Crystal record: Zr2ZnAl (I4/mmm)

The starting structure is a calculated one from the Alexandria database (agm003169519).

Our DFT code relaxed the cell in r2SCAN, with our DFT code's soft PAW datasets, plane waves to 500 eV, Gaussian smearing of 0.1 eV. A copy was also relaxed with the hybrid HSE06 (our DFT code).

Computing times, on virtual CPUs of a shared Intel Xeon server
Method | k-points | One run
r2SCAN (our DFT code) | 12×12×12 | 71 s on 1 CPU
r2SCAN+SOC (our DFT code) | 12×12×12 | 2.3 min on 1 CPU
TM (VASP) | 12×12×12 | not given
HISS (our DFT code) | 10×10×10 | 60 s on 6 CPUs
HSE06 (our DFT code) | 10×10×10 | 58 s on 6 CPUs
One run is the wall time to compute the 4-atom cell from scratch, at fixed geometry with those k-points, plus any analysis of its bands, orbitals and charges, which differs between methods.

The plasma energy is the unscreened one, from the bands' slopes on the Fermi surface, which was sampled on a fine grid of its own, and not on the k-mesh. It is not the plasmon's energy, which is shifted by transitions between bands. Among metals that have been measured, Drude fits to optical data mostly come within 10% of such values for simple and noble metals. They are up to about 40% lower for transition metals and their compounds, and lower still for strongly correlated ones. The mean over directions is a root mean square, and can be far from the value in any one direction: here the values in the basal plane and along c differ by a factor of up to 1.9. The product ρλ of resistivity and mean free path follows from the Fermi surface alone, which was sampled on a fine grid of its own, and not on the k-mesh. It assumes one mean free path λ for all electrons, and gives neither ρ nor λ by itself. The smaller it is, the less resistivity a thin film's or wire's surfaces add. As a guide to real films it is rough: among metals that have been measured, fits to resistivity against thickness match it for some, and are larger for most, at times tenfold. The mean over directions is a harmonic one, and can be far from the value in any one direction: here the values in the basal plane and along c differ by a factor of up to 2.9. HSE06 tends to make a metal's bands too wide and its moments too large, so a GGA is often nearer to measurement.

{"space_group": "I4/mmm (No. 139)", "abc_angstrom": [4.335, 4.335, 8.002], "angles": [90, 90, 90], "sites": [["Al", "2b", 0, 0, 0.5], ["Zn", "2a", 0, 0, 0], ["Zr", "4d", 0, 0.5, 0.25]]}

Formation energy (eV/atom): r2SCAN gives −0.385, HSE06 gives −0.370
Volume per atom (Å³): r2SCAN gives 18.80, HSE06 gives 18.87
Drude plasma energy (mean over directions), in eV: r2SCAN gives 4.08
Resistivity times mean free path, ρλ (mean over directions), in 10⁻¹⁶ Ω m²: r2SCAN gives 12.3

It has no band gap in r2SCAN, and the states at the Fermi level are mainly Zr d. It has none in HISS or HSE06 either.

At 0 K, PBEsol in our DFT code finds an imaginary vibration in a supercell of 256 atoms, which may only come from too few k-points, though HSE06 finds no imaginary vibration at the zone centre.